Cubic MgHgIn4S8 from first principles

MgHgIn4S8 was modelled from HgIn2S4 (Fd-3m) by replacing 50% of the Hg by Mg in an ordered pattern.

Method
We optimised the atoms and lattice with plane-wave PBEsol in our DFT code, keeping the symmetry. We then ran the hybrid HSE06@PBE (GPAW) on the result. For comparison we relaxed it with the machine-learned potential PET-MAD-S 1.6.

Computing times, on virtual CPUs of a shared Intel Xeon (Granite Rapids) server
Method | k-points | One run
PBEsol (our DFT code) | 5×5×5 | 86 s on 1 CPU
r2SCAN (our DFT code) | 5×5×5 | 64 s on 1 CPU
HSE06@PBE (GPAW) | 3×3×3 | not given
PET-MAD-S 1.6 | n/a | under 1 s on 1 CPU
One run is the wall time to compute the 14-atom cell from scratch, at fixed geometry with those k-points, plus any analysis of its bands, orbitals and charges, which differs between methods.

Spin-orbit coupling is left out of the properties listed below, though the crystal holds Hg. The formation energy's elemental references include the S8 molecule.

Properties
Property | PBEsol | HSE06@PBE | PET-MAD-S 1.6
Band gap (eV) | 0.87 | 1.93 | n/a
Formation energy (eV/atom) | −0.692 | n/a | −0.870
Volume per atom (Å³) | 22.61 | n/a | 22.90
Bulk modulus (GPa) | 71 | n/a | 71

In PBEsol the gap is indirect; the valence edge is mainly S p; the conduction edge is mainly Hg s, S s and In s.

Stability
At 0 K, PBEsol finds no imaginary vibration at the zone centre.

Structure
The crystal is cubic (F-43m). Its primitive cell in extended XYZ format, in Å:
14
Lattice="0 -5.4091 -5.4091 0 -5.4091 5.4091 -5.4091 5.4091 0" pbc="T T T"
S -1.459 -1.459 -1.459
S -1.272 -4.137 1.272
S -4.137 1.272 -1.272
S -4.137 -1.272 1.272
S -3.951 -3.951 -1.459
S -3.951 -1.459 -3.951
S -1.272 -6.681 -1.272
S -1.459 -3.951 -3.951
In -1.343 -6.752 1.343
In -1.343 -4.066 -1.343
In -4.066 -1.343 -1.343
In -4.066 1.343 1.343
Mg -2.705 -2.705 2.705
Hg 0 0 0